Relaxed structures: SeS

One point defect at a time was put into SeS: Se-on-S antisite (site 2 of 2); S-on-Se antisite (site 1 of 2). The perfect cell has 24 atoms. Its lattice was held, and the atoms relaxed.

SeS (C2), relaxed in PBEsol (VASP) (doubtful):
{"group": "C2", "cell": {"a": 11.949, "b": 4.127, "c": 7.23, "beta": 127.06}, "sites": [["S", "2a", 0, 0.3783, 0], ["S", "4c", 0.1671, 0.5607, 0.7693], ["Se", "2b", 0, 0.9026, 0.5], ["Se", "4c", 0.1656, 0.0489, 0.2852]]}

A neutral Se-on-S antisite (site 2 of 2) in SeS (C2), 24-atom cell, relaxed in PBEsol (VASP) (doubtful):
24
Lattice="-8.2545 0 0 4.1272 -7.2295 -0.0106 -4.1272 0.0144 9.5355" pbc="T T T"
S 1.642 -4.381 0.001
Se -0.475 -0.86 0.002
Se -4.624 -0.879 0.06
S -3.244 -7.219 1.57
Se -5.206 -3.626 1.596
Se -1.089 -3.614 1.587
S -3.25 -0.009 1.61
Se -4.614 -6.352 3.139
Se -0.48 -6.384 3.181
S -6.634 -2.888 3.179
S -2.493 -2.863 3.179
S -8.688 -0.731 4.735
Se -6.682 -4.483 4.775
Se -2.554 -4.473 4.767
S -4.558 -0.768 4.763
Se -3.139 -7.216 6.29
Se -3.126 -0.017 6.348
S -5.328 -3.594 6.354
S -1.193 -3.614 6.352
S -0.415 -6.491 7.924
Se -4.643 -6.332 7.946
Se -2.545 -2.759 7.944
Se -6.692 -2.718 7.933
S -6.642 -4.324 9.528

A neutral S-on-Se antisite (site 1 of 2) in SeS (C2), 24-atom cell, relaxed in PBEsol (VASP) (doubtful):
24
Lattice="-8.2545 0 0 4.1272 -7.2295 -0.0106 -4.1272 0.0144 9.5355" pbc="T T T"
Se -0.476 -0.855 0.018
S -3.253 -7.221 1.608
Se -5.226 -3.612 1.584
Se -1.068 -3.612 1.584
S -3.253 -0.004 1.56
Se -4.615 -6.356 3.188
Se -0.476 -6.37 3.15
S -6.63 -2.877 3.185
S -2.481 -2.884 3.187
Se -6.678 -4.485 4.773
Se -2.515 -4.469 4.782
S -8.684 -0.719 4.84
S -4.566 -0.731 4.758
S -5.298 -3.619 6.341
S -1.171 -3.591 6.363
S -7.46 0.01 6.357
Se -3.164 0.01 6.357
S -4.557 -6.491 7.863
S -0.439 -6.479 7.946
Se -6.643 -2.741 7.921
Se -2.551 -2.726 7.93
S -6.608 -4.326 9.517
S -2.503 -4.333 9.519
Se -8.742 -0.854 9.516
